Relaxed structures: Sb4Se4BrCl3

A uniaxial stress strained Sb4Se4BrCl3 along [1-100]. Positive strain is tensile. The atoms and the rest of the lattice relaxed, so that the only stress is the imposed one.

Sb4Se4BrCl3 (P3m1), relaxed in r2SCAN+D3(BJ):
{"group": "P3m1", "cell": {"a": 7.982, "c": 6.228}, "sites": [["Br", "1a", 0, 0, 0.6962], ["Cl", "3d", 0.0109, 0.5055, 0.7264], ["Sb", "1c", "2/3", "1/3", 0.0048], ["Sb", "3d", 0.1679, 0.3358, 0.0058], ["Se", "1b", "1/3", "2/3", 0.2542], ["Se", "3d", 0.3391, 0.1695, 0.2512]]}

Sb4Se4BrCl3 (P3m1), -1.2% uniaxial strain along [1-100], relaxed in r2SCAN+D3(BJ):
{"group": "Cm", "cell": {"a": 13.66, "b": 8.021, "c": 6.248, "beta": 90.59}, "sites": [["Br", "2a", 0.1666, 0.5, 0.6957], ["Cl", "2a", 0.1711, 0, 0.7273], ["Cl", "4b", 0.4155, 0.2393, 0.7255], ["Sb", "2a", 0.4981, 0, 0.0027], ["Sb", "2a", 0.4994, 0.5, 0.0054], ["Sb", "4b", 0.2496, 0.248, 0.0072], ["Se", "2a", 0.3338, 0, 0.2541], ["Se", "2a", 0.3357, 0.5, 0.2529], ["Se", "4b", 0.0825, 0.2447, 0.2511]]}

Sb4Se4BrCl3 (P3m1), -1.2% uniaxial strain along [1-100], relaxed in rVV10:
{"group": "Cm", "cell": {"a": 13.913, "b": 8.161, "c": 6.134, "beta": 90.5}, "sites": [["Br", "2a", 0.1669, 0.5, 0.6884], ["Cl", "2a", 0.1694, 0, 0.7146], ["Cl", "4b", 0.4157, 0.2455, 0.7144], ["Sb", "2a", 0.4986, 0, 0.0083], ["Sb", "2a", 0.4995, 0.5, 0.9994], ["Sb", "4b", 0.2501, 0.2484, 0.0088], ["Se", "2a", 0.3336, 0, 0.2674], ["Se", "2a", 0.3357, 0.5, 0.2606], ["Se", "4b", 0.0824, 0.2463, 0.2603]]}

Sb4Se4BrCl3 (P3m1), -2.4% uniaxial strain along [1-100], relaxed in r2SCAN+D3(BJ):
{"group": "Cm", "cell": {"a": 13.495, "b": 8.082, "c": 6.268, "beta": 91.41}, "sites": [["Br", "2a", 0.1667, 0.5, 0.694], ["Cl", "2a", 0.17, 0, 0.7305], ["Cl", "4b", 0.4167, 0.2322, 0.724], ["Sb", "2a", 0.4973, 0, 0.9954], ["Sb", "2a", 0.4987, 0.5, 0.0083], ["Sb", "4b", 0.2485, 0.2473, 0.0096], ["Se", "2a", 0.335, 0, 0.2523], ["Se", "2a", 0.3354, 0.5, 0.2564], ["Se", "4b", 0.0833, 0.2416, 0.2507]]}

Sb4Se4BrCl3 (P3m1), -2.4% uniaxial strain along [1-100], relaxed in rVV10:
{"group": "Cm", "cell": {"a": 13.744, "b": 8.196, "c": 6.158, "beta": 91.08}, "sites": [["Br", "2a", 0.167, 0.5, 0.6882], ["Cl", "2a", 0.1693, 0, 0.7145], ["Cl", "4b", 0.416, 0.2454, 0.714], ["Sb", "2a", 0.4983, 0, 0.0082], ["Sb", "2a", 0.499, 0.5, 0.9993], ["Sb", "4b", 0.2497, 0.2484, 0.009], ["Se", "2a", 0.334, 0, 0.2676], ["Se", "2a", 0.3357, 0.5, 0.2609], ["Se", "4b", 0.0827, 0.2462, 0.2604]]}

Sb4Se4BrCl3 (P3m1), -3.6% uniaxial strain along [1-100], relaxed in r2SCAN+D3(BJ) (doubtful):
{"group": "Cm", "cell": {"a": 13.333, "b": 8.16, "c": 6.292, "beta": 92.54}, "sites": [["Br", "2a", 0.1672, 0.5, 0.692], ["Cl", "2a", 0.168, 0, 0.7347], ["Cl", "4b", 0.417, 0.2249, 0.7223], ["Sb", "2a", 0.4969, 0, 0.9877], ["Sb", "2a", 0.4973, 0.5, 0.0119], ["Sb", "4b", 0.2476, 0.2465, 0.0121], ["Se", "2a", 0.3353, 0.5, 0.2604], ["Se", "2a", 0.3375, 0, 0.2493], ["Se", "4b", 0.0844, 0.2382, 0.2504]]}

Sb4Se4BrCl3 (P3m1), -3.6% uniaxial strain along [1-100], relaxed in rVV10:
{"group": "Cm", "cell": {"a": 13.576, "b": 8.235, "c": 6.18, "beta": 91.7}, "sites": [["Br", "2a", 0.1671, 0.5, 0.6878], ["Cl", "2a", 0.1692, 0, 0.7145], ["Cl", "4b", 0.4161, 0.2449, 0.7137], ["Sb", "2a", 0.4981, 0, 0.0078], ["Sb", "2a", 0.4986, 0.5, 0.9995], ["Sb", "4b", 0.2493, 0.2483, 0.0092], ["Se", "2a", 0.3344, 0, 0.2677], ["Se", "2a", 0.3358, 0.5, 0.2614], ["Se", "4b", 0.0829, 0.2459, 0.2606]]}

Sb4Se4BrCl3 (P3m1), -3.6% uniaxial strain along [1-100], other dimensions held, relaxed in r2SCAN+D3(BJ):
{"group": "Cm", "cell": {"a": 13.328, "b": 7.982, "c": 6.226, "beta": 90.0}, "sites": [["Br", "2a", 0.3308, 0, 0.6931], ["Cl", "2a", 0.3278, 0.5, 0.7212], ["Cl", "4b", 0.0813, 0.2575, 0.7198], ["Sb", "2a", 0.0011, 0, 0.0022], ["Sb", "2a", 0.0018, 0.5, 0.0052], ["Sb", "4b", 0.2507, 0.2517, 0.0082], ["Se", "2a", 0.1668, 0, 0.2565], ["Se", "2a", 0.1685, 0.5, 0.2603], ["Se", "4b", 0.4196, 0.2545, 0.2556]]}

Sb4Se4BrCl3 (P3m1), -3.6% uniaxial strain along [1-100], other dimensions held, relaxed in rVV10:
{"group": "Cm", "cell": {"a": 13.575, "b": 8.13, "c": 6.111, "beta": 90.0}, "sites": [["Br", "2a", 0.3313, 0, 0.6855], ["Cl", "2a", 0.3284, 0.5, 0.7095], ["Cl", "4b", 0.0818, 0.254, 0.7089], ["Sb", "2a", 0.0007, 0, 0.9977], ["Sb", "2a", 0.0017, 0.5, 0.0096], ["Sb", "4b", 0.2503, 0.2516, 0.0097], ["Se", "2a", 0.166, 0, 0.2642], ["Se", "2a", 0.1685, 0.5, 0.2728], ["Se", "4b", 0.4196, 0.2539, 0.2645]]}
